Trigonal Li2BiSbS6 from first principles

This crystal was derived from Li2TaNbO6 (R-3; itself made from LiNbO3 by substitution) by replacing O by S, then replacing Ta by Bi, then replacing Nb by Sb.

The geometry is from PBEsol (VASP, 520 eV cutoff) under symmetry constraints. Values from the machine-learned potential PET-OMat-S follow a separate relaxation.

Computing times, on virtual CPUs of a shared server
Method | k-points | One run
PBEsol (VASP) | 6×6×6 | 3.7 min on 2 CPUs
PET-OMat-S | n/a | under 1 s on 1 CPU
One run is the wall time to compute the 10-atom cell from scratch, at fixed geometry with those k-points, plus any analysis of its bands, orbitals and charges, which differs between methods.

A machine-learned potential finds that this structure, once disturbed, distorts and gains at least 151 meV per atom. The density of states is a broadened average over interpolated bands, and can be 20% or more from the value at the Fermi level itself. The formation energy's elemental references include the S8 molecule.

The crystal is trigonal (R-3). Its primitive cell in JSON:
{"lattice_angstrom": [[-5.9529, 3.2163, 1.8569], [-5.9529, 0.0, -3.7139], [-5.9529, -3.2163, 1.8569]], "species": ["Li", "Li", "S", "S", "S", "S", "S", "S", "Sb", "Bi"], "fractional": [[0.1772, 0.1772, 0.1772], [0.8228, 0.8228, 0.8228], [0.7497, 0.0972, 0.4254], [0.4254, 0.7497, 0.0972], [0.2503, 0.9028, 0.5746], [0.9028, 0.5746, 0.2503], [0.5746, 0.2503, 0.9028], [0.0972, 0.4254, 0.7497], [0.5, 0.5, 0.5], [0.0, 0.0, 0.0]]}

Formation energy (eV/atom): PBEsol gives −0.293, PET-OMat-S gives −0.266
Volume per atom (Å³): PBEsol gives 21.33, PET-OMat-S gives 22.63
Bulk modulus (GPa): PET-OMat-S gives 22
Density of states at E_F (states/eV per atom): PBEsol gives 0.69

It has no band gap in PBEsol, and the states at the Fermi level are mainly S p. Local-orbital PBEsol in the program CP2K disagrees on the density of states at E_F, giving 0.87 states/eV per atom.

At 0 K, PET-OMat-S finds it unstable, with imaginary vibration in a supercell of 80 atoms (down to 44i cm⁻¹).